Relaxed structures: Zn2Hg2SeTe3

In Zn2Hg2SeTe3, a fraction x of the Se atoms was replaced by S. Every composition used one cell of 16 atoms with 2 of these sites, and the atoms and the lattice relaxed.

Zn2Hg2SeTe3 (Cm), relaxed in PBEsol (VASP):
{"group": "Cm", "cell": {"a": 7.566, "b": 4.376, "c": 14.429, "beta": 90.01}, "sites": [["Hg", "2a", 0, 0, 0.7555], ["Hg", "2a", 0.3337, 0, 0.0002], ["Se", "2a", 0.5, 0.5, 0.9381], ["Te", "2a", 0.3332, 0, 0.1953], ["Te", "2a", 0.3337, 0, 0.6767], ["Te", "2a", 0.4998, 0.5, 0.4364], ["Zn", "2a", 0.3334, 0, 0.4945], ["Zn", "2a", 0.4996, 0.5, 0.2532]]}

Zn4Hg4SeSTe6 (Cm), relaxed in PBEsol (VASP):
{"group": "Cm", "cell": {"a": 29.662, "b": 4.353, "c": 7.529, "beta": 104.69}, "sites": [["Hg", "2a", 0.3766, 0.5, 0.8788], ["Hg", "2a", 0.3826, 0, 0.3809], ["Hg", "2a", 0.4981, 0, 0.8237], ["Hg", "2a", 0.4985, 0.5, 0.3381], ["S", "2a", 0.4703, 0, 0.4685], ["Se", "2a", 0.4686, 0.5, 0.9693], ["Te", "2a", 0.0964, 0.5, 0.9287], ["Te", "2a", 0.0967, 0, 0.4315], ["Te", "2a", 0.2175, 0, 0.2172], ["Te", "2a", 0.2187, 0.5, 0.7191], ["Te", "2a", 0.3391, 0, 0.6674], ["Te", "2a", 0.3395, 0.5, 0.1787], ["Zn", "2a", 0.1253, 0, 0.1251], ["Zn", "2a", 0.1267, 0.5, 0.627], ["Zn", "2a", 0.2477, 0, 0.5797], ["Zn", "2a", 0.2477, 0.5, 0.0829]]}

Zn4Hg4SeSTe6 (Cm), relaxed in r2SCAN (VASP):
{"group": "Cm", "cell": {"a": 29.906, "b": 4.387, "c": 7.589, "beta": 104.69}, "sites": [["Hg", "2a", 0.3763, 0.5, 0.8778], ["Hg", "2a", 0.3825, 0, 0.3805], ["Hg", "2a", 0.4983, 0, 0.8236], ["Hg", "2a", 0.4988, 0.5, 0.3371], ["S", "2a", 0.4702, 0, 0.468], ["Se", "2a", 0.4684, 0.5, 0.9685], ["Te", "2a", 0.0964, 0.5, 0.9298], ["Te", "2a", 0.0968, 0, 0.4326], ["Te", "2a", 0.2174, 0, 0.2171], ["Te", "2a", 0.2187, 0.5, 0.7194], ["Te", "2a", 0.3388, 0, 0.6668], ["Te", "2a", 0.3395, 0.5, 0.178], ["Zn", "2a", 0.1254, 0, 0.1261], ["Zn", "2a", 0.1268, 0.5, 0.6286], ["Zn", "2a", 0.2476, 0, 0.5792], ["Zn", "2a", 0.248, 0.5, 0.0836]]}

Zn2Hg2STe3 (Cm), relaxed in PBEsol (VASP):
{"group": "Cm", "cell": {"a": 7.489, "b": 4.333, "c": 14.268, "beta": 90.0}, "sites": [["Hg", "2a", 0.3328, 0, 0.9932], ["Hg", "2a", 0.5, 0.5, 0.763], ["S", "2a", 0.4993, 0.5, 0.9397], ["Te", "2a", 0.3337, 0, 0.6801], ["Te", "2a", 0.3339, 0, 0.1909], ["Te", "2a", 0.4999, 0.5, 0.4359], ["Zn", "2a", 0.0003, 0, 0.2509], ["Zn", "2a", 0.3335, 0, 0.4962]]}
